Relaxed structures: Dy2O2S

Films of Dy2O2S with (11-20) faces were cut to different thicknesses. Each has the bulk's composition, and bare surfaces. The in-plane lattice was held at the bulk's, and all atoms relaxed.

Dy2O2S (P-3m1), spin-polarized, relaxed in PBEsol (our DFT code):
{"group": "P-3m1", "cell": {"a": 3.755, "c": 6.506}, "sites": [["Dy", "2d", "1/3", "2/3", 0.2806], ["O", "2d", "1/3", "2/3", 0.6307], ["S", "1a", 0, 0, 0]]}

Dy2O2S (P-3m1), spin-polarized, relaxed in r2SCAN (VASP):
{"group": "P-3m1", "cell": {"a": 3.796, "c": 6.598}, "sites": [["Dy", "2d", "1/3", "2/3", 0.2801], ["O", "2d", "1/3", "2/3", 0.6317], ["S", "1a", 0, 0, 0]]}

The (11-20) surface of Dy2O2S (P-3m1), 3.8 Å film, spin-polarized, relaxed in PBEsol (our DFT code):
10
Lattice="6.5064 0 0 0 6.5032 0 0 0 14.8772" pbc="T T F"
S 0 3.252 6.416
O 2.474 1.046 6.517
O 4.032 5.457 6.517
Dy 4.66 1.053 6.744
Dy 1.846 5.451 6.744
Dy 1.846 2.199 8.133
Dy 4.66 4.304 8.133
O 4.032 2.205 8.36
O 2.474 4.298 8.36
S 0 0 8.461
